Crystal record: Ba4Co (Pm-3m)

Ba4Co was derived from Ba4Ni (Pm-3m) by replacing Ni by Co.

We optimised the atoms and lattice with plane-wave r2SCAN in our DFT code, keeping the symmetry. For comparison we relaxed it with the hybrid HSE06 (our DFT code) and PBEsol (our DFT code).

Computing times, on virtual CPUs of a shared AMD EPYC server
Method | k-points | One run
r2SCAN (our DFT code) | 6×6×6 | 47 s on 1 CPU
PBEsol (our DFT code) | 6×6×6 | 22 s on 1 CPU
r2SCAN+rVV10 (VASP) | 6×6×6 | not given
MS-B86bl (VASP) | 6×6×6 | not given
HISS (our DFT code) | 5×5×5 | 39 s on 4 CPUs
HSE06 (our DFT code) | 5×5×5 | 35 s on 4 CPUs
PBEsol+DMFT (w2dynamics) | 6×6×6 | not given
One run is the wall time to compute the 5-atom cell from scratch, at fixed geometry with those k-points, plus any analysis of its bands, orbitals and charges, which differs between methods. DMFT's k-points and times are for primitive cells, which can have fewer atoms, and one run covers its bands and all the iterations of its loop.

The properties listed below are for a state with no moment on Co. HSE06 tends to make a metal's bands too wide and its moments too large, so a GGA is often nearer to measurement. The density of states is a broadened average over interpolated bands, and can be 20% or more from the value at the Fermi level itself.

data_Ba4Co
_symmetry_space_group_name_H-M 'Pm-3m'
_symmetry_Int_Tables_number 221
_cell_length_a 6.218
_cell_length_b 6.218
_cell_length_c 6.218
_cell_angle_alpha 90
_cell_angle_beta 90
_cell_angle_gamma 90
loop_
_atom_site_label
_atom_site_fract_x
_atom_site_fract_y
_atom_site_fract_z
Co1 0.5 0.5 0.5
Ba1 0 0 0
Ba2 0 0.5 0.5

Property | Method and value
Formation energy (eV/atom) | r2SCAN gives 0.343, HSE06 gives 0.400, PBEsol gives 0.238
Volume per atom (Å³) | r2SCAN gives 48.09, HSE06 gives 48.31, PBEsol gives 42.84
Bulk modulus (GPa) | r2SCAN gives 11, HSE06 gives 13, PBEsol gives 14
Density of states at E_F (states/eV per atom) | r2SCAN gives 1.36, HSE06 gives 0.74, PBEsol gives 1.24
Shear modulus (GPa) | r2SCAN gives 8, HSE06 gives 9, PBEsol gives 9
Debye temperature from elasticity (K) | r2SCAN gives 123, HSE06 gives 136, PBEsol gives 132

It has no band gap in r2SCAN, and the states at the Fermi level are mainly Ba s, Co d and Ba d. It has none in HISS or HSE06 either. Local-orbital LDA in the program SIESTA disagrees on the volume per atom, giving 37.79 Å³. Dynamical mean-field theory (PBEsol+DMFT in w2dynamics; U = 7.3 eV and J = 0.88 eV on Co d) describes the paramagnet at 600 K. Such results depend on U and J. The paramagnet is a Fermi liquid. It has a mass enhancement of 1.5 and no large unscreened d moment.

At 0 K, PBEsol finds a vibration that is very soft or unstable, though the hybrid HISS in our DFT code finds no imaginary vibration at the zone centre. In r2SCAN it is unstable against its elements.